Relaxed structures: Al2O3

In Al2O3 at 2 GPa, every Al atom was replaced by Sc, V, Ga or Y. Each began in the structure of Al2O3, and the atoms and the lattice relaxed at 2 GPa within its symmetry.

Al2O3 (R-3c), at 2 GPa, relaxed in PBEsol (VASP):
{"group": "R-3c", "cell": {"a": 4.762, "c": 12.976}, "sites": [["Al", "12c", 0, 0, 0.1479], ["O", "18e", 0, 0.3059, 0.25]]}

V2O3 (R-3c), at 2 GPa, spin-polarized, relaxed in PBEsol (VASP):
{"group": "R-3c", "cell": {"a": 4.765, "c": 14.221}, "sites": [["O", "18e", 0, 0.3261, 0.25], ["V", "12c", 0, 0, 0.1603]]}

Ga2O3 (R-3c), at 2 GPa, relaxed in PBEsol (VASP):
{"group": "R-3c", "cell": {"a": 4.993, "c": 13.409}, "sites": [["Ga", "12c", 0, 0, 0.1441], ["O", "18e", 0, 0.3028, 0.25]]}

Y2O3 (R-3c), at 2 GPa, relaxed in PBEsol (VASP):
{"group": "R-3c", "cell": {"a": 5.736, "c": 14.822}, "sites": [["O", "18e", 0, 0.2916, 0.75], ["Y", "12c", 0, 0, 0.141]]}
